Crystal record: PtNiGe (P63/mmc)

The starting structure is that of Ni2Si (P6_3/mmc), with Si replaced by Ge and half of the Ni replaced by Pt in one ordered arrangement.

We optimised the atoms and lattice with plane-wave PBEsol in VASP, keeping the symmetry. We then ran rSCAN (GPAW) on the result. For comparison we relaxed it with the machine-learned potential SevenNet-l3i5.

Computing times, on virtual CPUs of a shared server
Method | k-points | One run
PBEsol (VASP) | 11×11×7 | not given
rSCAN (GPAW) | 11×11×7 | 6.7 min on 2 CPUs
SevenNet-l3i5 | n/a | 1.3 s on 1 CPU
One run is the wall time to compute the 6-atom cell from scratch, at fixed geometry with those k-points, plus any analysis of its bands, orbitals and charges, which differs between methods.

A machine-learned potential finds that this structure, once disturbed, distorts and gains at least 84 meV per atom. The density of states is a broadened average over interpolated bands, and can be 20% or more from the value at the Fermi level itself. The properties listed below are for a state with no moment on Ni.

Hexagonal, P63/mmc (No. 194), with a = 4.086 Å, c = 5.484 Å
Ni 2c (1/3, 2/3, 1/4)
Ge 2d (2/3, 1/3, 1/4)
Pt 2a (0, 0, 0)

Property | PBEsol | SevenNet-l3i5 | rSCAN
Formation energy (eV/atom) | −0.310 | −0.333 | n/a
Volume per atom (Å³) | 13.21 | 13.61 | n/a
Bulk modulus (GPa) | n/a | 182 | n/a
Density of states at E_F (states/eV per atom) | 0.63 | n/a | 0.56

It has no band gap in PBEsol, and the states at the Fermi level are mainly Ni d and Pt d.

At 0 K, SevenNet-l3i5 finds it unstable, with imaginary vibration at the zone centre (down to 85i cm⁻¹).